Crystal record: CuCdZn2O4 (Amm2)

This crystal was modelled from MgCdZn2O4 (Amm2; itself made from ZnO by substitution) by replacing Mg by Cu.

Method
VASP relaxed the cell in PBE, with PBE PAW potentials (O, Cu, Zn, Cd), a 520 eV cutoff, Gaussian smearing of 0.1 eV. A copy was also relaxed with the machine-learned potential PET-OMat-S.

Computing times, on virtual CPUs of a shared server
Method | k-points | One run
PBE (VASP) | 11×6×6 | 5.3 min on 2 CPUs
PET-OMat-S | n/a | under 1 s on 1 CPU
One run is the wall time to compute the 8-atom cell from scratch, at fixed geometry with those k-points, plus any analysis of its bands, orbitals and charges, which differs between methods.

The density of states is a broadened average over interpolated bands, and can be 20% or more from the value at the Fermi level itself. PBE often misses the gap of magnetic compounds like this one. The spins were started parallel, and another order may lie lower.

Structure
The crystal is orthorhombic, Amm2 (No. 38), with a = 3.314 Å, b = 8.036 Å, c = 8.410 Å. Its sites are O 4e (1/2, 0.313, 0.484), 2a (0, 0, 0.684), 2a (0, 0, 0.346); Cu 2b (1/2, 0, 0.810); Zn 4d (0, 0.318, 0.005); Cd 2b (1/2, 0, 0.181).

Properties
Formation energy (eV/atom): PBE gives −0.995
Spin moment per atom (μB): PBE gives 0.11
Volume per atom (Å³): PBE gives 14.00, PET-OMat-S gives 14.01
Bulk modulus (GPa): PET-OMat-S gives 100
Density of states at E_F (states/eV per atom): PBE gives 0.45

It has no band gap in PBE, and the states at the Fermi level are mainly Cu d and O p.

Stability
At 0 K, PET-OMat-S finds no imaginary vibration in a supercell of 16 atoms.